Crystal record: HfTi2PdNi3Sb4 (Pm)

HfTi2PdNi3Sb4 was modelled from HfTi2PdNi3As4 (Pm) by replacing As by Sb.

We optimised the atoms and lattice with plane-wave r2SCAN in our DFT code, keeping the symmetry. For comparison we relaxed it with the hybrid HSE06 (our DFT code), PBEsol (our DFT code) and the machine-learned potential MACE-MPA-0.

Computing times, on virtual CPUs of a shared AMD EPYC server
Method | k-points | One run
r2SCAN (our DFT code) | 5×8×4 | 3.2 min on 1 CPU
PBEsol (our DFT code) | 5×8×4 | 2 min on 1 CPU
LAK (VASP) | 5×8×4 | not given
MS-B86bl (VASP) | 5×8×4 | not given
HSE06 (our DFT code) | 5×8×4 | 4.1 min on 8 CPUs
HSE03 (our DFT code) | 5×8×4 | 3.8 min on 8 CPUs
MACE-MPA-0 | n/a | under 1 s on 1 CPU
One run is the wall time to compute the 11-atom cell from scratch, at fixed geometry with those k-points, plus any analysis of its bands, orbitals and charges, which differs between methods.

An atom moved by 1.2 Å as the cell relaxed, so its bonds may not be those that it was built with. The properties listed below are for a state with no moment on Ni. HSE06 tends to make a metal's bands too wide and its moments too large, so a GGA is often nearer to measurement. The density of states is a broadened average over interpolated bands, and can be 20% or more from the value at the Fermi level itself.

The crystal is monoclinic (Pm). Its primitive cell in extended XYZ format, in Å:
11
Lattice="6.7164 0 -0.0267 0 4.1275 0 -0.0597 0 7.3682" pbc="T T T"
Ti 6.221 2.064 4.165
Ti 3.124 2.064 4.089
Ni 5.336 0 5.165
Ni 0.229 0 2.837
Ni 5.575 2.064 1.686
Sb 4.425 0 2.712
Sb 1.411 0 5.113
Sb 4.544 2.064 6.596
Sb 1.474 2.064 1.844
Pd 1.849 2.064 6.66
Hf 6.604 0 0.192

Property | r2SCAN | HSE06 | PBEsol | MACE-MPA-0
Formation energy (eV/atom) | −0.519 | −0.601 | −0.518 | −0.480
Volume per atom (Å³) | 18.57 | 18.38 | 18.06 | 18.67
Bulk modulus (GPa) | 107 | n/a | 112 | 94
Density of states within 0.4 eV of E_F (states/eV per atom) | 0.42 | 0.27 | 0.48 | n/a
Shear modulus (GPa) | 46 | n/a | 45 | 35
Debye temperature from elasticity (K) | 293 | n/a | 289 | 257
Highest phonon at Γ (cm⁻¹) | n/a | n/a | 267 | 234

It has no band gap in r2SCAN, and the states at the Fermi level are mainly Ti d and Ni d. It has none in HSE06 or HSE03 either.

At 0 K, PBEsol finds no imaginary vibration at the zone centre.